Relaxed structures: Pt2Si

Films of Pt2Si with (100) faces were cut to different thicknesses. Each has the bulk's composition, and bare surfaces. The in-plane lattice was held at the bulk's, and all atoms relaxed.

The (100) surface of Pt2Si (I4/mmm), 4.0 Å film, relaxed in PBE (VASP):
6
Lattice="3.9684 0 0 0 6.0176 0 0 0 14.9842" pbc="T T F"
Pt 0 1.608 6.499
Pt 0 4.41 6.499
Si 1.984 3.009 6.628
Si 0 0 8.356
Pt 1.984 1.401 8.485
Pt 1.984 4.617 8.485

The (100) surface of Pt2Si (I4/mmm), 6.0 Å film, relaxed in PBE (VASP):
9
Lattice="3.9684 0 0 0 6.0176 0 0 0 16.9684" pbc="T T F"
Si 1.984 3.009 6.518
Pt 0 1.604 6.559
Pt 0 4.414 6.559
Si 0 0 8.484
Pt 1.984 1.455 8.484
Pt 1.984 4.562 8.484
Pt 0 1.604 10.41
Pt 0 4.414 10.41
Si 1.984 3.009 10.45

The (100) surface of Pt2Si (I4/mmm), 7.9 Å film, relaxed in PBE (VASP):
12
Lattice="3.9684 0 0 0 6.0176 0 0 0 18.9526" pbc="T T F"
Pt 0 1.61 6.539
Si 1.984 3.009 6.462
Pt 0 4.408 6.539
Si 0 0 8.402
Pt 1.984 1.497 8.507
Pt 1.984 4.521 8.507
Pt 0 1.512 10.446
Pt 0 4.506 10.446
Si 1.984 3.009 10.55
Pt 1.984 1.399 12.413
Pt 1.984 4.619 12.413
Si 0 0 12.49

The (100) surface of Pt2Si (I4/mmm), 9.9 Å film, relaxed in PBE (VASP):
15
Lattice="3.9684 0 0 0 6.0176 0 0 0 20.9368" pbc="T T F"
Pt 0 1.614 6.541
Si 1.984 3.009 6.451
Pt 0 4.403 6.541
Si 0 0 8.392
Pt 1.984 1.489 8.496
Pt 1.984 4.528 8.496
Pt 0 1.485 10.468
Si 1.984 3.009 10.468
Pt 0 4.533 10.468
Pt 1.984 1.489 12.44
Pt 1.984 4.528 12.44
Si 0 0 12.545
Pt 0 1.614 14.395
Pt 0 4.403 14.395
Si 1.984 3.009 14.486
